Orthorhombic Ru3OsAl8 from first principles

Ru3OsAl8 was derived from OsAl2 (I4/mmm) by replacing 75% of the Os by Ru in an ordered pattern.

Structure relaxed by PBEsol in the program VASP. Relaxed separately: the machine-learned potential PET-OMAD-S.

Computing times, on virtual CPUs of a shared server
Method | k-points | One run
PBEsol (VASP) | 8×8×8 | 3.7 min on 1 CPU
PET-OMAD-S | n/a | under 1 s on 1 CPU
One run is the wall time to compute the 12-atom cell from scratch, at fixed geometry with those k-points, plus any analysis of its bands, orbitals and charges, which differs between methods.

The thermal expansion is from quasi-harmonic theory to first order, for the perfect crystal. Against 85 measured crystals, PBEsol's mean coefficient was typically 8% off in insulators and 12% in metals, mostly too low, and one time in ten a quarter off or more. The phonons were computed in supercells, with k-meshes of their own and a smearing of 0.3 eV. The learned potential's expansion is only a rough guide: typically 10% off PBEsol's, and at times a third or more. A metal's electrons add a small part, which the learned potential leaves out. The heat capacity is that of harmonic phonons and any free electrons at the static lattice, with the work of expansion. Against 97 measured crystals, PBEsol's heat capacity was typically 1.5% off, and one time in ten 5% or more.

data_Ru3OsAl8
_symmetry_space_group_name_H-M 'Immm'
_symmetry_Int_Tables_number 71
_cell_length_a 4.428
_cell_length_b 8.388
_cell_length_c 8.856
_cell_angle_alpha 90
_cell_angle_beta 90
_cell_angle_gamma 90
loop_
_atom_site_label
_atom_site_fract_x
_atom_site_fract_y
_atom_site_fract_z
Al1 0 0.1601 0.5
Al2 0 0.1597 0
Al3 0 0.3404 0.2494
Ru1 0 0 0.2506
Os1 0.5 0 0
Ru2 0 0.5 0

Formation energy (eV/atom): PBEsol gives −0.636, PET-OMAD-S gives −0.620
Volume per atom (Å³): PBEsol gives 13.71, PET-OMAD-S gives 13.69
Mean linear thermal expansion coefficient at 300 K (10⁻⁶/K): PBEsol gives 8.05, PET-OMAD-S gives 8.67
Heat capacity at constant pressure at 300 K (J/(K·mol of atoms)): PBEsol gives 21.8, PET-OMAD-S gives 22.0

It has no band gap in PBEsol.

At 0 K, PBEsol finds no imaginary vibration at the zone centre.